Relaxed structures: HfTaS2Te2

The amount of Br in HfTaS2Te2 was varied, by putting it in place of one Te atom (next to 3 Ta) in cells of 24 and 12 atoms. In each cell the atoms and the lattice relaxed.

HfTaS2Te2 (P3m1), relaxed in rev-vdW-DF2 (VASP):
{"group": "P3m1", "cell": {"a": 3.62, "c": 12.759}, "sites": [["Hf", "1a", 0, 0, 0.5142], ["S", "1c", "2/3", "1/3", 0.1217], ["S", "1c", "2/3", "1/3", 0.624], ["Ta", "1a", 0, 0, 0.0145], ["Te", "1b", "1/3", "2/3", 0.3595], ["Te", "1b", "1/3", "2/3", 0.8661]]}

Br substituting for Te (next to 3 Ta) in HfTaS2Te2 (P3m1), 12.5% Br, relaxed in r2SCAN+D3(BJ) (VASP):
{"group": "P3m1", "cell": {"a": 7.316, "c": 12.802}, "sites": [["Br", "1a", 0, 0, 0.9039], ["Hf", "1b", "1/3", "2/3", 0.5155], ["Hf", "3d", 0.3336, 0.1668, 0.5125], ["S", "1c", "2/3", "1/3", 0.1458], ["S", "1c", "2/3", "1/3", 0.6185], ["S", "3d", 0.1657, 0.3313, 0.6188], ["S", "3d", 0.1665, 0.3331, 0.108], ["Ta", "1b", "1/3", "2/3", 0.0208], ["Ta", "3d", 0.3938, 0.1969, 0.013], ["Te", "1a", 0, 0, 0.3613], ["Te", "3d", 0.0024, 0.5012, 0.3627], ["Te", "3d", 0.0049, 0.5025, 0.8631]]}

Br substituting for Te (next to 3 Ta) in HfTaS2Te2 (P3m1), 12.5% Br, relaxed in rev-vdW-DF2 (VASP):
{"group": "P3m1", "cell": {"a": 7.245, "c": 12.796}, "sites": [["Br", "1a", 0, 0, 0.9022], ["Hf", "1b", "1/3", "2/3", 0.516], ["Hf", "3d", 0.3338, 0.1669, 0.5123], ["S", "1c", "2/3", "1/3", 0.1488], ["S", "1c", "2/3", "1/3", 0.6216], ["S", "3d", 0.1655, 0.3309, 0.6221], ["S", "3d", 0.1656, 0.3311, 0.1109], ["Ta", "1b", "1/3", "2/3", 0.0174], ["Ta", "3d", 0.3897, 0.1949, 0.0146], ["Te", "1a", 0, 0, 0.3572], ["Te", "3d", 0.0029, 0.5014, 0.8602], ["Te", "3d", 0.0031, 0.5015, 0.3588]]}

Br substituting for Te (next to 3 Ta) in HfTaS2Te2 (P3m1), 25% Br, relaxed in r2SCAN+D3(BJ) (VASP):
12
Lattice="1.8121 -3.1387 0 -3.6242 0 0 0 0 -25.3887" pbc="T T T"
Te -1.812 -1.046 -23.725
S 0 -2.092 -20.542
Hf 0 0 -19.166
Te -1.812 -1.046 -17.225
S 0 -2.092 -14.081
Ta 0 0 -12.812
Br -1.812 -1.046 -11.041
S 0 -2.092 -7.995
Hf 0 0 -6.613
Te -1.812 -1.046 -4.674
S 0 -2.092 -1.556
Ta 0 0 -0.207

Br substituting for Te (next to 3 Ta) in HfTaS2Te2 (P3m1), 25% Br, relaxed in rev-vdW-DF2 (VASP):
12
Lattice="1.7979 -3.1141 0 -3.5959 0 0 0 0 -25.3475" pbc="T T T"
Te -1.798 -1.038 -23.647
S 0 -2.076 -20.559
Hf 0 0 -19.146
Te -1.798 -1.038 -17.157
S 0 -2.076 -14.103
Ta 0 0 -12.784
Br -1.798 -1.038 -10.997
S 0 -2.076 -8.015
Hf 0 0 -6.599
Te -1.798 -1.038 -4.612
S 0 -2.076 -1.586
Ta 0 0 -0.205
